Relaxed structures: PuPt2Si2

The amount of Ga in PuPt2Si2 was varied, by putting it in place of one Si atom (4-fold site) in cells of 20 and 10 atoms. In each cell the atoms and the lattice relaxed.

Ga substituting for Si (4-fold site) in PuPt2Si2 (P4/nmm), 12.5% Ga, spin-polarized, not the ground state, relaxed in PBEsol:
{"group": "I-42m", "cell": {"a": 5.887, "c": 19.847}, "sites": [["Ga", "2a", 0, 0, 0], ["Pt", "4d", 0, 0.5, 0.25], ["Pt", "4e", 0, 0, 0.2502], ["Pt", "8i", 0.2436, 0.2436, 0.5641], ["Pu", "8i", 0.2485, 0.2485, 0.8771], ["Si", "2b", 0, 0, 0.5], ["Si", "4c", 0, 0.5, 0], ["Si", "8i", 0.2497, 0.2497, 0.1832]]}

Ga substituting for Si (4-fold site) in PuPt2Si2 (P4/nmm), 25% Ga, spin-polarized, not the ground state, relaxed in PBEsol:
10
Lattice="4.1685 0.0002 0 0.0002 4.1685 0 0 0 9.9818" pbc="T T T"
Pt 0 0 0
Pt 2.084 2.084 0
Si 2.084 0 1.308
Pu 0 2.084 2.524
Pt 2.084 0 3.66
Ga 0 0 4.991
Si 2.084 2.084 4.991
Pt 0 2.084 6.321
Pu 2.084 0 7.457
Si 0 2.084 8.673
